Relaxed structures: USb

In USb, every Sb atom was replaced by As, Sn, Pb or Bi. Each began in the structure of USb, and the atoms and the lattice relaxed within its symmetry.

USb (Pm-3m), spin-polarized, relaxed in HSE06:
{"group": "Pm-3m", "cell": {"a": 3.757}, "sites": [["Sb", "1a", 0, 0, 0], ["U", "1b", 0.5, 0.5, 0.5]]}

USb (Pm-3m), spin-polarized, relaxed in HSE03:
{"group": "Pm-3m", "cell": {"a": 3.757}, "sites": [["Sb", "1a", 0, 0, 0], ["U", "1b", 0.5, 0.5, 0.5]]}

UAs (Pm-3m), spin-polarized, relaxed in PBEsol:
{"group": "Pm-3m", "cell": {"a": 3.448}, "sites": [["As", "1a", 0, 0, 0], ["U", "1b", 0.5, 0.5, 0.5]]}

UAs (Pm-3m), spin-polarized, relaxed in rVV10:
{"group": "Pm-3m", "cell": {"a": 3.559}, "sites": [["As", "1a", 0, 0, 0], ["U", "1b", 0.5, 0.5, 0.5]]}

UAs (Pm-3m), spin-polarized, relaxed in r2SCAN:
{"group": "Pm-3m", "cell": {"a": 3.54}, "sites": [["As", "1a", 0, 0, 0], ["U", "1b", 0.5, 0.5, 0.5]]}

UAs (Pm-3m), spin-polarized, relaxed in HSE06:
{"group": "Pm-3m", "cell": {"a": 3.529}, "sites": [["As", "1a", 0, 0, 0], ["U", "1b", 0.5, 0.5, 0.5]]}

UAs (Pm-3m), spin-polarized, relaxed in HSE03:
{"group": "Pm-3m", "cell": {"a": 3.529}, "sites": [["As", "1a", 0, 0, 0], ["U", "1b", 0.5, 0.5, 0.5]]}

USn (Pm-3m), spin-polarized, unstable to distortion according to a learned potential, relaxed in rVV10:
{"group": "Pm-3m", "cell": {"a": 3.782}, "sites": [["Sn", "1a", 0, 0, 0], ["U", "1b", 0.5, 0.5, 0.5]]}

USn (Pm-3m), spin-polarized, unstable to distortion according to a learned potential, relaxed in HSE03:
{"group": "Pm-3m", "cell": {"a": 3.761}, "sites": [["Sn", "1a", 0, 0, 0], ["U", "1b", 0.5, 0.5, 0.5]]}

UPb (Pm-3m), spin-polarized, unstable to distortion according to a learned potential, relaxed in rVV10:
{"group": "Pm-3m", "cell": {"a": 3.861}, "sites": [["Pb", "1a", 0, 0, 0], ["U", "1b", 0.5, 0.5, 0.5]]}

UPb (Pm-3m), spin-polarized, unstable to distortion according to a learned potential, relaxed in r2SCAN:
{"group": "Pm-3m", "cell": {"a": 3.838}, "sites": [["Pb", "1a", 0, 0, 0], ["U", "1b", 0.5, 0.5, 0.5]]}

UPb (Pm-3m), spin-polarized, unstable to distortion according to a learned potential, relaxed in HSE06:
{"group": "Pm-3m", "cell": {"a": 3.815}, "sites": [["Pb", "1a", 0, 0, 0], ["U", "1b", 0.5, 0.5, 0.5]]}

UPb (Pm-3m), spin-polarized, unstable to distortion according to a learned potential, relaxed in HSE03:
{"group": "Pm-3m", "cell": {"a": 3.821}, "sites": [["Pb", "1a", 0, 0, 0], ["U", "1b", 0.5, 0.5, 0.5]]}

UBi (Pm-3m), spin-polarized, relaxed in PBEsol:
{"group": "Pm-3m", "cell": {"a": 3.757}, "sites": [["Bi", "1a", 0, 0, 0], ["U", "1b", 0.5, 0.5, 0.5]]}

UBi (Pm-3m), spin-polarized, relaxed in rVV10:
{"group": "Pm-3m", "cell": {"a": 3.874}, "sites": [["Bi", "1a", 0, 0, 0], ["U", "1b", 0.5, 0.5, 0.5]]}

UBi (Pm-3m), spin-polarized, relaxed in r2SCAN:
{"group": "Pm-3m", "cell": {"a": 3.853}, "sites": [["Bi", "1a", 0, 0, 0], ["U", "1b", 0.5, 0.5, 0.5]]}

UBi (Pm-3m), spin-polarized, relaxed in HSE06:
{"group": "Pm-3m", "cell": {"a": 3.858}, "sites": [["Bi", "1a", 0, 0, 0], ["U", "1b", 0.5, 0.5, 0.5]]}

UBi (Pm-3m), spin-polarized, relaxed in HSE03:
{"group": "Pm-3m", "cell": {"a": 3.859}, "sites": [["Bi", "1a", 0, 0, 0], ["U", "1b", 0.5, 0.5, 0.5]]}
